Monoclinic VCo2PdSi2 from first principles

This crystal was modelled from VCo2NiSi2 (P21/m; itself made from VCoSi by substitution) by replacing Ni by Pd.

PBEsol: plane-wave DFT (VASP), gave the structure
SevenNet-l3i5: machine-learned potential, relaxed for itself

Computing times, on virtual CPUs of a shared server
Method | k-points | One run
PBEsol (VASP) | 6×9×5 | 3.5 min on 4 CPUs
SevenNet-l3i5 | n/a | 1.2 s on 1 CPU
One run is the wall time to compute the 12-atom cell from scratch, at fixed geometry with those k-points, plus any analysis of its bands, orbitals and charges, which differs between methods.

The density of states is a broadened average over interpolated bands, and can be 20% or more from the value at the Fermi level itself. The properties listed below are for a state with no moment on Co.

data_VCo2PdSi2
_symmetry_space_group_name_H-M 'P21/m'
_symmetry_Int_Tables_number 11
_cell_length_a 5.861
_cell_length_b 3.555
_cell_length_c 6.881
_cell_angle_alpha 90
_cell_angle_beta 90.41
_cell_angle_gamma 90
loop_
_atom_site_label
_atom_site_fract_x
_atom_site_fract_y
_atom_site_fract_z
Si1 0.2365 0.75 0.378
Si2 0.2733 0.25 0.8746
V1 0.0277 0.25 0.1738
Co1 0.342 0.75 0.0647
Co2 0.1362 0.25 0.5638
Pd1 0.5311 0.25 0.3229

Property | PBEsol | SevenNet-l3i5
Formation energy (eV/atom) | −0.605 | −0.566
Volume per atom (Å³) | 11.95 | 12.42
Bulk modulus (GPa) | n/a | 190
Density of states within 0.4 eV of E_F (states/eV per atom) | 0.83 | n/a

It has no band gap in PBEsol, and the states at the Fermi level are mainly Co d and V d.

At 0 K, SevenNet-l3i5 finds no imaginary vibration in a supercell of 24 atoms.